Relaxed structures: C

In pure C, a fraction x of the C atoms was replaced by Sn. Every composition used one cell of 8 atoms, and the atoms and the lattice relaxed.

C (Fd-3m), relaxed in AM05+SOC (VASP):
{"group": "Fd-3m", "origin": 2, "cell": {"a": 3.553}, "sites": [["C", "8a", 0.125, 0.125, 0.125]]}

SnC7 (P-43m), relaxed in AM05+SOC (VASP):
{"group": "P-43m", "cell": {"a": 3.997}, "sites": [["C", "3c", 0, 0.5, 0.5], ["C", "4e", 0.2814, 0.2814, 0.2814], ["Sn", "1a", 0, 0, 0]]}

SnC (F-43m), relaxed in AM05+SOC (VASP):
{"group": "F-43m", "cell": {"a": 5.047}, "sites": [["C", "4c", 0.25, 0.25, 0.25], ["Sn", "4b", 0, 0, 0.5]]}

Sn7C (P-43m), relaxed in AM05+SOC (VASP):
{"group": "P-43m", "cell": {"a": 6.185}, "sites": [["C", "1b", 0.5, 0.5, 0.5], ["Sn", "3d", 0, 0, 0.5], ["Sn", "4e", 0.2854, 0.2854, 0.2854]]}

Sn (Fd-3m), relaxed in AM05+SOC (VASP):
{"group": "Fd-3m", "origin": 2, "cell": {"a": 6.564}, "sites": [["Sn", "8a", 0.125, 0.125, 0.125]]}
